Relaxed structures: HfSn3Se8

In a sheet of HfSn3Se8, a fraction x of the Se atoms was replaced by S. Every composition used one cell of 12 atoms with 8 of these sites, and the atoms and the in-plane lattice relaxed.

A sheet of HfSn3Se8, relaxed in PBEsol (VASP):
12
Lattice="7.5746 0 0 -3.7873 6.5598 0 0 0 16.2034" pbc="T T F"
Se 1.894 1.093 6.524
Se 5.681 1.13 6.506
Se -0.032 4.355 6.506
Se 3.819 4.355 6.506
Sn 0 0 8.102
Sn 3.787 0 8.102
Hf -1.894 3.28 8.102
Sn 1.894 3.28 8.102
Se -0.032 2.205 9.697
Se 3.819 2.205 9.697
Se -1.894 5.43 9.697
Se 1.894 5.467 9.679

A sheet of HfSn3Se6S2, relaxed in PBEsol (VASP):
12
Lattice="7.514 0 0 -3.757 6.4896 0 0 0 16.1747" pbc="T T F"
Se 1.879 1.086 6.496
Se -0.016 4.317 6.475
Se 3.773 4.317 6.475
S 5.636 1.135 6.668
Sn 0 0 8.087
Sn 3.757 0 8.087
Hf -1.879 3.245 8.087
Sn 1.879 3.245 8.087
S -1.879 5.354 9.506
Se -0.016 2.173 9.7
Se 3.773 2.173 9.7
Se 1.879 5.404 9.679

A sheet of HfSn3Se3S5, relaxed in PBEsol (VASP):
12
Lattice="7.3985 -0.0011 0 -3.7002 6.3908 0 0 0 16.1127" pbc="T T F"
Se -0.083 4.209 6.447
Se 3.755 4.25 6.446
S 1.85 1.068 6.609
S 5.571 1.156 6.635
Sn 1.841 3.215 8.004
Sn 0.025 6.379 7.992
Sn 0.003 0.008 8.052
Hf 5.479 3.175 8.239
S 3.67 2.101 9.536
S -1.816 5.319 9.523
S 1.855 5.325 9.483
Se 0.039 2.134 9.711

A sheet of HfSn3Se2S6, relaxed in PBEsol (VASP):
12
Lattice="7.3504 -0.0061 0 -3.6805 6.3626 0 0 0 16.092" pbc="T T F"
Se 3.671 4.237 6.398
S 1.836 1.059 6.6
S 5.51 1.091 6.587
S -0.035 4.224 6.587
Sn 0 0 8.046
Sn 3.675 -0.003 8.046
Hf -1.84 3.181 8.046
Sn 1.835 3.178 8.046
S 3.705 2.133 9.505
S -1.84 5.266 9.505
S 1.833 5.298 9.492
Se -0.001 2.119 9.694

A sheet of HfSn3S8, relaxed in PBEsol (VASP):
12
Lattice="7.2768 0 0 -3.6384 6.3019 0 0 0 16.0506" pbc="T T F"
S 5.458 1.068 6.55
S -0.015 4.192 6.55
S 3.654 4.192 6.55
S 1.819 1.05 6.564
Sn 0 0 8.025
Sn 3.638 0 8.025
Hf -1.819 3.151 8.025
Sn 1.819 3.151 8.025
S -0.015 2.11 9.501
S 3.654 2.11 9.501
S -1.819 5.234 9.501
S 1.819 5.252 9.487
